Relaxed structures: Ta2TiWCo8

Hydrostatic pressure was applied to Ta2TiWCo8. The atoms and the lattice relaxed at each pressure.

Ta2TiWCo8 (P-4m2), at 2 GPa, spin-polarized, relaxed in r2SCAN (VASP):
{"group": "P-4m2", "cell": {"a": 4.734, "c": 6.689}, "sites": [["Co", "4j", 0, 0.2513, 0.8764], ["Co", "4k", 0.2513, 0.5, 0.6267], ["Ta", "2g", 0, 0.5, 0.2612], ["Ti", "1b", 0.5, 0.5, 0], ["W", "1d", 0, 0, 0.5]]}

Ta2TiWCo8 (P-4m2), at 2 GPa, spin-polarized, relaxed in PBEsol (VASP):
{"group": "P-4m2", "cell": {"a": 4.647, "c": 6.577}, "sites": [["Co", "4j", 0, 0.2492, 0.8743], ["Co", "4k", 0.2484, 0.5, 0.6247], ["Ta", "2g", 0, 0.5, 0.2522], ["Ti", "1b", 0.5, 0.5, 0], ["W", "1d", 0, 0, 0.5]]}

Ta2TiWCo8 (P-4m2), at 4 GPa, spin-polarized, relaxed in r2SCAN (VASP):
{"group": "P-4m2", "cell": {"a": 4.721, "c": 6.669}, "sites": [["Co", "4j", 0, 0.2514, 0.8764], ["Co", "4k", 0.2513, 0.5, 0.6267], ["Ta", "2g", 0, 0.5, 0.2607], ["Ti", "1b", 0.5, 0.5, 0], ["W", "1d", 0, 0, 0.5]]}

Ta2TiWCo8 (P-4m2), at 4 GPa, spin-polarized, relaxed in PBEsol (VASP):
{"group": "P-4m2", "cell": {"a": 4.635, "c": 6.561}, "sites": [["Co", "4j", 0, 0.2493, 0.8743], ["Co", "4k", 0.2485, 0.5, 0.6247], ["Ta", "2g", 0, 0.5, 0.2518], ["Ti", "1b", 0.5, 0.5, 0], ["W", "1d", 0, 0, 0.5]]}

Ta2TiWCo8 (P-4m2), at 6 GPa, spin-polarized, relaxed in r2SCAN (VASP):
{"group": "P-4m2", "cell": {"a": 4.708, "c": 6.649}, "sites": [["Co", "4j", 0, 0.2514, 0.8764], ["Co", "4k", 0.2513, 0.5, 0.6268], ["Ta", "2g", 0, 0.5, 0.2602], ["Ti", "1b", 0.5, 0.5, 0], ["W", "1d", 0, 0, 0.5]]}

Ta2TiWCo8 (P-4m2), at 6 GPa, spin-polarized, relaxed in PBEsol (VASP):
{"group": "P-4m2", "cell": {"a": 4.625, "c": 6.546}, "sites": [["Co", "4j", 0, 0.2493, 0.8743], ["Co", "4k", 0.2485, 0.5, 0.6248], ["Ta", "2g", 0, 0.5, 0.2515], ["Ti", "1b", 0.5, 0.5, 0], ["W", "1d", 0, 0, 0.5]]}

Ta2TiWCo8 (P-4m2), at 8 GPa, spin-polarized, relaxed in r2SCAN (VASP):
{"group": "P-4m2", "cell": {"a": 4.696, "c": 6.631}, "sites": [["Co", "4j", 0, 0.2514, 0.8765], ["Co", "4k", 0.2512, 0.5, 0.6267], ["Ta", "2g", 0, 0.5, 0.2598], ["Ti", "1b", 0.5, 0.5, 0], ["W", "1d", 0, 0, 0.5]]}

Ta2TiWCo8 (P-4m2), at 8 GPa, spin-polarized, relaxed in PBEsol (VASP):
{"group": "P-4m2", "cell": {"a": 4.614, "c": 6.531}, "sites": [["Co", "4j", 0, 0.2494, 0.8744], ["Co", "4k", 0.2486, 0.5, 0.6248], ["Ta", "2g", 0, 0.5, 0.2512], ["Ti", "1b", 0.5, 0.5, 0], ["W", "1d", 0, 0, 0.5]]}
